Crystal record: Pt2CuAl4 (R-3m)

This crystal was built from Ir2CuAl4 (R-3m) by replacing Ir by Pt.

The geometry is from r2SCAN (VASP, 500 eV cutoff) under symmetry constraints. Values from PBEsol (VASP), the machine-learned potential SevenNet-0 and GAM (VASP) follow a separate relaxation.

Computing times, on virtual CPUs of a shared AMD EPYC server
Method | k-points | One run
r2SCAN (VASP) | 11×11×11 | not given
r2SCAN (GPAW) | 11×11×11 | 8.9 min on 8 CPUs
PBEsol (VASP) | 11×11×11 | not given
GAM (VASP) | 11×11×11 | not given
SevenNet-0 | n/a | under 1 s on 1 CPU
One run is the wall time to compute the 7-atom cell from scratch, at fixed geometry with those k-points, plus any analysis of its bands, orbitals and charges, which differs between methods.

GAM is a nonseparable gradient functional of the Minnesota family, made for molecules, including those with transition metals. The density of states is a broadened average over interpolated bands, and can be 20% or more from the value at the Fermi level itself.

Property | Method and value
Formation energy (eV/atom) | r2SCAN gives −0.850, PBEsol gives −0.777, SevenNet-0 gives −0.808, GAM gives −0.412
Volume per atom (Å³) | r2SCAN gives 15.10, PBEsol gives 15.06, SevenNet-0 gives 15.41, GAM gives 15.53
Bulk modulus (GPa) | SevenNet-0 gives 138
Density of states at E_F (states/eV per atom) | r2SCAN gives 0.30, PBEsol gives 0.31, GAM gives 0.31

It has no band gap in r2SCAN.

At 0 K, SevenNet-0 finds no imaginary vibration in a supercell of 28 atoms.

data_Pt2CuAl4
_symmetry_space_group_name_H-M 'R-3m'
_symmetry_Int_Tables_number 166
_cell_length_a 4.222
_cell_length_b 4.222
_cell_length_c 20.551
_cell_angle_alpha 90
_cell_angle_beta 90
_cell_angle_gamma 120
loop_
_atom_site_label
_atom_site_fract_x
_atom_site_fract_y
_atom_site_fract_z
Al1 0 0 0.1284
Al2 0 0 0.3798
Cu1 0 0 0
Pt1 0 0 0.251